Relaxed structures: Ba2TiSnO6

A uniaxial stress strained Ba2TiSnO6 along [100]. Positive strain is tensile. The atoms and the rest of the lattice relaxed, so that the only stress is the imposed one.

Ba2TiSnO6 (P4/mmm), -0.75% uniaxial strain along [100], relaxed in PBEsol (VASP):
{"group": "Pmmm", "cell": {"a": 4.037, "b": 4.075, "c": 8.113}, "sites": [["Ba", "2t", 0.5, 0.5, 0.2423], ["O", "1b", 0.5, 0, 0], ["O", "1d", 0.5, 0, 0.5], ["O", "1e", 0, 0.5, 0], ["O", "1g", 0, 0.5, 0.5], ["O", "2q", 0, 0, 0.2404], ["Sn", "1c", 0, 0, 0.5], ["Ti", "1a", 0, 0, 0]]}

Ba2TiSnO6 (P4/mmm), +0.75% uniaxial strain along [100], relaxed in PBEsol (VASP):
{"group": "Pmmm", "cell": {"a": 4.06, "b": 4.098, "c": 8.083}, "sites": [["Ba", "2t", 0.5, 0.5, 0.2423], ["O", "1b", 0.5, 0, 0], ["O", "1d", 0.5, 0, 0.5], ["O", "1e", 0, 0.5, 0], ["O", "1g", 0, 0.5, 0.5], ["O", "2q", 0, 0, 0.2404], ["Sn", "1c", 0, 0, 0.5], ["Ti", "1a", 0, 0, 0]]}

Ba2TiSnO6 (P4/mmm), +1.5% uniaxial strain along [100], relaxed in PBEsol (VASP):
{"group": "Pmmm", "cell": {"a": 4.053, "b": 4.128, "c": 8.068}, "sites": [["Ba", "2t", 0.5, 0.5, 0.2423], ["O", "1b", 0.5, 0, 0], ["O", "1d", 0.5, 0, 0.5], ["O", "1e", 0, 0.5, 0], ["O", "1g", 0, 0.5, 0.5], ["O", "2q", 0, 0, 0.2404], ["Sn", "1c", 0, 0, 0.5], ["Ti", "1a", 0, 0, 0]]}

Ba2TiSnO6 (P4/mmm), +1.5% uniaxial strain along [100], other dimensions held, relaxed in PBEsol (VASP):
{"group": "Pmmm", "cell": {"a": 4.067, "b": 4.128, "c": 8.098}, "sites": [["Ba", "2t", 0.5, 0.5, 0.2422], ["O", "1b", 0.5, 0, 0], ["O", "1d", 0.5, 0, 0.5], ["O", "1e", 0, 0.5, 0], ["O", "1g", 0, 0.5, 0.5], ["O", "2q", 0, 0, 0.2403], ["Sn", "1c", 0, 0, 0.5], ["Ti", "1a", 0, 0, 0]]}
